Relaxed structures: SrPt2

In SrPt2, a fraction x of the Pt atoms was replaced by Pd. Every composition used one cell of 6 atoms with 4 of these sites, and the atoms and the lattice relaxed.

Sr2PdPt3 (R-3m), relaxed in PBEsol (GPAW):
{"group": "R-3m", "cell": {"a": 5.477, "c": 13.54}, "sites": [["Pd", "3b", 0, 0, 0.5], ["Pt", "9e", 0, 0.5, 0], ["Sr", "6c", 0, 0, 0.1244]]}

SrPdPt (Imma), relaxed in r2SCAN (VASP):
{"group": "Imma", "cell": {"a": 5.514, "b": 5.567, "c": 7.866}, "sites": [["Pd", "4a", 0, 0, 0], ["Pt", "4d", 0.25, 0.25, 0.75], ["Sr", "4e", 0, 0.25, 0.3768]]}

SrPdPt (Imma), relaxed in PBEsol (GPAW):
{"group": "Imma", "cell": {"a": 5.466, "b": 5.519, "c": 7.786}, "sites": [["Pd", "4a", 0, 0, 0], ["Pt", "4d", 0.25, 0.25, 0.75], ["Sr", "4e", 0, 0.25, 0.3764]]}

SrPd2 (Fd-3m), relaxed in r2SCAN (VASP):
{"group": "Fd-3m", "origin": 2, "cell": {"a": 7.868}, "sites": [["Pd", "16d", 0, 0, 0.5], ["Sr", "8a", 0.125, 0.125, 0.125]]}
